Relaxed structures: Rb4KI5

Films of Rb4KI5 were cut with (001), (100) or (110) faces. Each has the bulk's composition, and bare surfaces. Indices refer to the conventional cell of the ordered crystal (I4/mmm). On the cubic axes of the simpler crystal in which K and Rb aren't told apart, (001) is of the type {100}, (100) is of the type {110} and (110) is of the type {100}. The in-plane lattice was held at the bulk's, and all atoms relaxed.

Rb4KI5 (I4/mmm), relaxed in PBEsol:
{"group": "I4/mmm", "cell": {"a": 5.123, "c": 36.18}, "sites": [["I", "2b", 0, 0, 0.5], ["I", "4e", 0, 0, 0.0978], ["I", "4e", 0, 0, 0.3001], ["K", "2a", 0, 0, 0], ["Rb", "4e", 0, 0, 0.1991], ["Rb", "4e", 0, 0, 0.4008]]}

Rb4KI5 (I4/mmm), relaxed in r2SCAN:
{"group": "I4/mmm", "cell": {"a": 5.196, "c": 36.692}, "sites": [["I", "2b", 0, 0, 0.5], ["I", "4e", 0, 0, 0.0977], ["I", "4e", 0, 0, 0.3001], ["K", "2a", 0, 0, 0], ["Rb", "4e", 0, 0, 0.1991], ["Rb", "4e", 0, 0, 0.4008]]}

The (001) surface of Rb4KI5 (I4/mmm), 18.1 Å film, relaxed in HSE06:
10
Lattice="5.2287 0 0 0 5.2287 0 0 0 27.4653" pbc="T T F"
I 0 0 6.341
Rb 2.614 2.614 6.442
Rb 0 0 10.063
I 2.614 2.614 10.133
I 0 0 13.733
K 2.614 2.614 13.733
I 2.614 2.614 17.332
Rb 0 0 17.402
Rb 2.614 2.614 21.024
I 0 0 21.124

The (001) surface of Rb4KI5 (I4/mmm), 18.1 Å film, relaxed in PBEsol:
10
Lattice="5.1233 0 0 0 5.1233 0 0 0 27.4653" pbc="T T F"
I 0 0 6.488
Rb 2.562 2.562 6.583
Rb 0 0 10.133
I 2.562 2.562 10.203
I 0 0 13.733
K 2.562 2.562 13.733
Rb 0 0 17.333
I 2.562 2.562 17.262
Rb 2.562 2.562 20.882
I 0 0 20.977

The (001) surface of Rb4KI5 (I4/mmm), 18.1 Å film, relaxed in r2SCAN:
10
Lattice="5.1959 0 0 0 5.1959 0 0 0 27.4653" pbc="T T F"
I 0 0 6.388
Rb 2.598 2.598 6.476
Rb 0 0 10.086
I 2.598 2.598 10.154
I 0 0 13.733
K 2.598 2.598 13.733
I 2.598 2.598 17.311
Rb 0 0 17.38
Rb 2.598 2.598 20.99
I 0 0 21.077

The (100) surface of Rb4KI5 (I4/mmm), 10.2 Å film, relaxed in HSE06:
40
Lattice="36.923 0 0 0 5.2287 0 0 0 20.684" pbc="T T F"
I 7.417 2.614 6.379
I 29.506 2.614 6.379
I 0 2.614 6.487
Rb 3.696 2.614 6.548
I 14.894 2.614 6.465
I 22.029 2.614 6.465
Rb 33.227 2.614 6.548
Rb 11.148 2.614 6.579
Rb 25.775 2.614 6.579
K 18.462 2.614 6.869
K 0 0 8.84
Rb 7.375 0 8.89
Rb 29.548 0 8.89
I 3.633 0 8.996
I 11.092 0 9.046
Rb 14.799 0 8.965
Rb 22.124 0 8.965
I 25.831 0 9.046
I 33.29 0 8.996
I 18.462 0 9.183
I 0 2.614 11.501
I 7.37 2.614 11.638
I 29.553 2.614 11.638
Rb 3.663 2.614 11.719
I 14.829 2.614 11.688
I 22.094 2.614 11.688
Rb 33.26 2.614 11.719
Rb 11.087 2.614 11.794
K 18.462 2.614 11.844
Rb 25.836 2.614 11.794
K 0 0 13.815
Rb 7.314 0 14.105
Rb 14.765 0 14.136
Rb 22.158 0 14.136
Rb 29.609 0 14.105
I 3.568 0 14.219
I 18.462 0 14.197
I 33.355 0 14.219
I 11.044 0 14.305
I 25.879 0 14.305

The (100) surface of Rb4KI5 (I4/mmm), 10.2 Å film, relaxed in PBEsol:
40
Lattice="36.1798 0 0 0 5.1233 0 0 0 20.684" pbc="T T F"
I 7.267 2.562 6.453
I 14.588 2.562 6.527
I 21.592 2.562 6.527
I 28.913 2.562 6.453
I 0 2.562 6.569
Rb 3.621 2.562 6.613
Rb 10.919 2.562 6.635
Rb 25.261 2.562 6.635
Rb 32.558 2.562 6.613
K 18.09 2.562 6.917
K 0 0 8.895
Rb 7.222 0 8.931
Rb 28.958 0 8.931
I 3.558 0 9.039
Rb 14.495 0 8.995
Rb 21.685 0 8.995
I 32.622 0 9.039
I 10.863 0 9.078
I 25.317 0 9.078
I 18.09 0 9.215
I 0 2.562 11.469
I 7.227 2.562 11.606
I 14.532 2.562 11.645
I 21.648 2.562 11.645
I 28.953 2.562 11.606
Rb 3.595 2.562 11.689
Rb 32.585 2.562 11.689
Rb 10.868 2.562 11.753
K 18.09 2.562 11.789
Rb 25.312 2.562 11.753
K 0 0 13.767
Rb 7.171 0 14.049
Rb 29.009 0 14.049
Rb 14.468 0 14.071
I 18.09 0 14.115
Rb 21.711 0 14.071
I 3.502 0 14.157
I 10.823 0 14.231
I 25.357 0 14.231
I 32.678 0 14.157

The (100) surface of Rb4KI5 (I4/mmm), 10.2 Å film, relaxed in r2SCAN:
40
Lattice="36.6916 0 0 0 5.1959 0 0 0 20.684" pbc="T T F"
I 7.371 2.598 6.4
I 29.321 2.598 6.4
I 0 2.598 6.525
Rb 3.673 2.598 6.54
I 14.8 2.598 6.482
I 21.891 2.598 6.482
Rb 33.019 2.598 6.54
Rb 11.078 2.598 6.565
Rb 25.614 2.598 6.565
K 18.346 2.598 6.866
K 0 0 8.885
Rb 7.324 0 8.922
Rb 29.367 0 8.922
I 3.607 0 9.012
Rb 14.701 0 8.992
Rb 21.991 0 8.992
I 33.085 0 9.012
I 11.018 0 9.056
I 25.673 0 9.056
I 18.346 0 9.197
I 0 2.598 11.487
I 7.328 2.598 11.628
I 29.364 2.598 11.628
Rb 3.645 2.598 11.692
I 14.739 2.598 11.672
I 21.952 2.598 11.672
Rb 33.047 2.598 11.692
Rb 11.021 2.598 11.762
K 18.346 2.598 11.799
Rb 25.67 2.598 11.762
K 0 0 13.818
Rb 7.268 0 14.119
Rb 14.673 0 14.144
Rb 22.019 0 14.144
Rb 29.424 0 14.119
I 3.545 0 14.202
I 18.346 0 14.159
I 33.146 0 14.202
I 10.975 0 14.284
I 25.717 0 14.284

The (110) surface of Rb4KI5 (I4/mmm), 14.5 Å film, relaxed in HSE06:
40
Lattice="7.3944 0 0 -3.6972 18.4615 0 0 0 23.8668" pbc="T T F"
I 3.697 3.591 6.343
I 0 7.379 6.328
I 3.697 11.082 6.328
I 0 14.87 6.343
Rb 0 3.658 6.425
Rb 3.697 7.349 6.409
Rb 0 11.112 6.409
Rb 3.697 14.804 6.425
I 0 0 6.539
K 3.697 0 6.647
Rb 0 7.359 10.05
Rb 3.697 11.102 10.05
K 0 0 10.102
I 0 3.625 10.093
Rb 3.697 3.67 10.061
I 3.697 7.381 10.083
I 0 11.081 10.083
Rb 0 14.791 10.061
I 3.697 14.837 10.093
I 3.697 0 10.166
I 0 0 13.701
K 3.697 0 13.765
I 3.697 3.625 13.774
Rb 0 3.67 13.806
I 0 7.381 13.784
Rb 3.697 7.359 13.817
Rb 0 11.102 13.817
I 3.697 11.081 13.784
I 0 14.837 13.774
Rb 3.697 14.791 13.806
K 0 0 17.22
I 3.697 0 17.328
Rb 3.697 3.658 17.442
Rb 0 14.804 17.442
I 0 3.591 17.524
Rb 0 7.349 17.458
I 3.697 7.379 17.538
I 0 11.082 17.538
Rb 3.697 11.112 17.458
I 3.697 14.87 17.524

The (110) surface of Rb4KI5 (I4/mmm), 14.5 Å film, relaxed in PBEsol:
40
Lattice="7.2455 0 0 -3.6227 18.0899 0 0 0 23.8668" pbc="T T F"
I 0 7.235 6.444
I 3.623 10.855 6.444
I 3.623 3.524 6.456
Rb 0 3.59 6.528
Rb 3.623 7.2 6.516
Rb 0 10.89 6.516
Rb 3.623 14.5 6.528
I 0 14.566 6.456
I 0 0 6.644
K 3.623 0 6.742
K 0 0 10.139
I 0 3.55 10.127
Rb 3.623 3.599 10.099
Rb 0 7.209 10.09
I 3.623 7.236 10.121
I 0 10.854 10.121
Rb 3.623 10.881 10.09
Rb 0 14.491 10.099
I 3.623 14.54 10.127
I 3.623 0 10.203
I 0 0 13.664
K 3.623 0 13.728
I 3.623 3.55 13.74
I 0 7.236 13.745
I 3.623 10.854 13.745
I 0 14.54 13.74
Rb 0 3.599 13.767
Rb 3.623 7.209 13.777
Rb 0 10.881 13.777
Rb 3.623 14.491 13.767
K 0 0 17.125
I 3.623 0 17.223
Rb 3.623 3.59 17.339
Rb 0 14.5 17.339
I 0 3.524 17.411
Rb 0 7.2 17.351
I 3.623 7.235 17.422
I 0 10.855 17.422
Rb 3.623 10.89 17.351
I 3.623 14.566 17.411

The (110) surface of Rb4KI5 (I4/mmm), 14.5 Å film, relaxed in r2SCAN:
40
Lattice="7.3481 0 0 -3.6741 18.3458 0 0 0 23.8668" pbc="T T F"
Rb 0 3.639 6.443
I 3.674 3.569 6.384
I 0 7.336 6.37
Rb 3.674 7.3 6.431
Rb 0 11.045 6.431
I 3.674 11.009 6.37
Rb 3.674 14.707 6.443
I 0 14.777 6.384
I 0 0 6.581
K 3.674 0 6.675
K 0 0 10.121
I 0 3.598 10.1
Rb 3.674 3.65 10.078
Rb 0 7.31 10.068
I 3.674 7.337 10.093
I 0 11.009 10.093
Rb 3.674 11.035 10.068
Rb 0 14.696 10.078
I 3.674 14.748 10.1
I 3.674 0 10.179
I 0 0 13.688
K 3.674 0 13.745
Rb 0 3.65 13.789
I 3.674 3.598 13.767
I 0 7.337 13.774
Rb 3.674 7.31 13.799
Rb 0 11.035 13.799
I 3.674 11.009 13.774
I 0 14.748 13.767
Rb 3.674 14.696 13.789
K 0 0 17.192
I 3.674 0 17.286
Rb 3.674 3.639 17.423
Rb 0 7.3 17.436
Rb 3.674 11.045 17.436
Rb 0 14.707 17.423
I 0 3.569 17.483
I 3.674 7.336 17.497
I 0 11.009 17.497
I 3.674 14.777 17.483
